Tetragonal CaZrRh2 from first principles

CaZrRh2 was built from CaTiRh2 (P4/mmm) by replacing Ti by Zr.

We optimised the atoms and lattice with plane-wave r2SCAN in our DFT code, keeping the symmetry. For comparison we relaxed it with PBEsol (our DFT code).

Computing times, on virtual CPUs of a shared AMD EPYC server
Method | k-points | One run
r2SCAN (our DFT code) | 13×13×6 | 41 s on 1 CPU
PBEsol (our DFT code) | 13×13×6 | 26 s on 1 CPU
SCAN (GPAW) | 13×13×6 | not given
MS1 (VASP) | 13×13×6 | not given
HSE06 (our DFT code) | 11×11×5 | 36 s on 4 CPUs
One run is the wall time to compute the 4-atom cell from scratch, at fixed geometry with those k-points, plus any analysis of its bands, orbitals and charges, which differs between methods.

The plasma energy is the unscreened one, from the bands' slopes on the Fermi surface, which was sampled on a fine grid of its own, and not on the k-mesh. It is not the plasmon's energy, which is shifted by transitions between bands. Among metals that have been measured, Drude fits to optical data mostly come within 10% of such values for simple and noble metals. They are up to about 40% lower for transition metals and their compounds, and lower still for strongly correlated ones. The mean over directions is a root mean square. The resistivity is only the part that phonons cause in a perfect, ordered crystal, by the Boltzmann equation with harmonic phonons and no thermal expansion. In tests, half of 74 compounds measured 1.1 to 2 times r2SCAN's value, or 1.2 to 2.1 times PBEsol's, in part from their defects. A quarter measured more, carbides often several times as much, and a few about a third less than was computed. The mean over directions is the inverse of the mean conductivity, and is near a polycrystal's value.

The crystal is tetragonal (P4/mmm). Its primitive cell in POSCAR format:
CaZrRh2
1.0
3.2804 0 0
0 3.2804 0
0 0 7.0127
Ca Zr Rh
1 1 2
Direct
0 0 0
0 0 0.5
0.5 0.5 0.2854
0.5 0.5 0.7146

Formation energy (eV/atom): r2SCAN gives −0.729, PBEsol gives −0.652
Volume per atom (Å³): r2SCAN gives 18.87, PBEsol gives 18.41
Resistivity from phonons at 300 K (mean over directions), in μΩ cm: r2SCAN gives 7.39, PBEsol gives 7.77
Drude plasma energy (mean over directions), in eV: r2SCAN gives 4.24, PBEsol gives 4.12

It has no band gap in r2SCAN. It has none in HSE06 either.

At 0 K, r2SCAN finds no imaginary vibration in a supercell of 128 atoms.